Crystal record: BaGaSiF (P4/nmm)

This crystal was derived from BaAlSiF (P4/nmm) by replacing Al by Ga.

How was it computed?
The geometry is from r2SCAN (our DFT code, 500 eV cutoff) under symmetry constraints. Values from PBEsol (our DFT code) and the machine-learned potential PET-MAD-S 1.6 follow a separate relaxation.

Computing times, on virtual CPUs of a shared Intel Xeon server
Method | k-points | One run
r2SCAN (our DFT code) | 9×9×4 | 2.2 min on 1 CPU
PBEsol (our DFT code) | 9×9×4 | 1.9 min on 1 CPU
v2-sregTM (VASP) | 9×9×4 | not given
r2SCAN+D3(BJ)-ATM+SOC (our DFT code) | 9×9×4 | 4 min on 2 CPUs
HSE06 (our DFT code) | 9×9×4 | 3.5 min on 6 CPUs
PET-MAD-S 1.6 | n/a | under 1 s on 1 CPU
One run is the wall time to compute the 8-atom cell from scratch, at fixed geometry with those k-points, plus any analysis of its bands, orbitals and charges, which differs between methods.

The density of states is a broadened average over interpolated bands, and can be 20% or more from the value at the Fermi level itself.

Where are the atoms?
The crystal is tetragonal (P4/nmm). Its primitive cell in POSCAR format:
BaGaSiF
1.0
4.2106 0 0
0 4.2106 0
0 0 9.8038
F Ga Si Ba
2 2 2 2
Direct
0 0 0.5
0.5 0.5 0.5
0 0 0
0.5 0.5 0
0.5 0 0.8484
0 0.5 0.1516
0.5 0 0.3397
0 0.5 0.6603

What does the calculation predict?
Property | Method and value
Formation energy (eV/atom) | r2SCAN gives −1.754, PBEsol gives −1.634, PET-MAD-S 1.6 gives −1.777
Volume per atom (Å³) | r2SCAN gives 21.73, PBEsol gives 20.99, PET-MAD-S 1.6 gives 21.88
Bulk modulus (GPa) | PBEsol gives 51, PET-MAD-S 1.6 gives 52
Density of states at E_F (states/eV per atom) | r2SCAN gives 0.10, PBEsol gives 0.11
Shear modulus (GPa) | PBEsol gives 18, PET-MAD-S 1.6 gives 23
Debye temperature from elasticity (K) | PBEsol gives 230, PET-MAD-S 1.6 gives 259

It has no band gap in r2SCAN, and the states at the Fermi level are mainly Si p. It has none in HSE06 either. With 12×12×5 k-points in place of 9×9×4, r2SCAN gives a density of states at E_F of 0.15 states/eV per atom.

What is known of its stability?
At 0 K, r2SCAN finds no imaginary vibration at the zone centre, though the hybrid HSE06 in our DFT code finds it unstable, with imaginary vibration at the zone centre (down to 98i cm⁻¹).